Tetragonal CdZnMnO4 from first principles

The starting structure is that of Zn2TiO4 (P4122), with Ti replaced by Mn, and the Zn on one of its sites replaced by Cd.

VASP relaxed the atoms and the lattice in PBE+U, with PBE PAW potentials (O, Mn_pv, Zn, Cd), a 520 eV cutoff, Gaussian smearing of 0.05 eV, U = 3.9 eV on Mn d and 4×4×3 k-points along the computed cell's own vectors. r2SCAN was run once at that geometry, with no U, from the same starting spins. The spins are collinear and spin–orbit coupling is left out, so no moment has an orbital part. An atom's moment is the part within a sphere round it, so the atoms' moments needn't add up to the cell's. In a test, such moments on V to Ni lay typically 0.2 to 0.4 μB from measured ordered moments. In a test, a search of spin orders like the one below ended with antiparallel spins for three in four known antiferromagnets, and with parallel ones for seven in eight ferromagnets.

Computing times, on virtual CPUs of a shared server
Method | k-points | Work | Runs | Total CPU time
PBE+U (VASP) | 4×4×3 | 1 cell of 28 atoms, relaxed | 4 | 3.1 h
r2SCAN (VASP) | 4×4×3 | 1 cell of 28 atoms, fixed geometry | 1 | 72 min
A total includes any relaxation, mostly from another method's geometry, and further runs for band edges, spin states, other properties or references, whose cells and meshes can differ.

The PBE+U formation energy is against the pure elements, each relaxed by the same method but with no U on Mn. It includes the fitted corrections of Wang et al. (2021) that the Materials Project uses: −0.687 eV for each O and −1.668 eV for each Mn. In a test on known compounds, such values lay typically 0.05 eV per atom from measured enthalpies, and over 0.18 in one case of ten. It doesn't show whether the crystal is stable against other compounds.

The crystal is tetragonal, P4122 (No. 91), with a = 6.250 Å, c = 8.627 Å. These and the sites are of the conventional cell, and the computed one has 28 atoms.

Element | Site | Position | Spin moment in PBE+U (μB) | Spin moment in r2SCAN (μB)
O | 8d | 0.7282, 0.0538, 0.0055 | −0.05 | 0.00
O | 8d | 0.5229, 0.2720, 0.2248 | −0.08 | −0.03
Mn | 4b | 1/2, 0.2612, 0 | 3.20 | 2.95
Zn | 4a | 0, 0.2527, 0 | 0.02 | 0.02
Cd | 4c | 0.2420, 0.2420, 0.3750 | 0.00 | 0.01

Property | Method and value
Net spin moment of the 28-atom cell | PBE+U gives 12.00 μB, r2SCAN gives 12.00 μB
Formation energy | PBE+U gives −1.704 eV/atom
Volume | PBE+U gives 12.04 Å³ per atom

In PBE+U the state given has parallel spins, and a gap at the computed k-points. Its spins started with sizes of 5 μB on Mn. The crystal was first relaxed from a start with parallel spins, and two other patterns of signs were then tried at that geometry. The first state is the one given. The nearest other had antiparallel spins that don't cancel, with a net moment of 6.00 μB for this cell, and lay 12 meV per atom of Mn above it. An order that wasn't tried may lie lower. The relaxation kept the symmetry of the atoms and their starting spins. Any distortions of under 0.02 Å were then averaged out.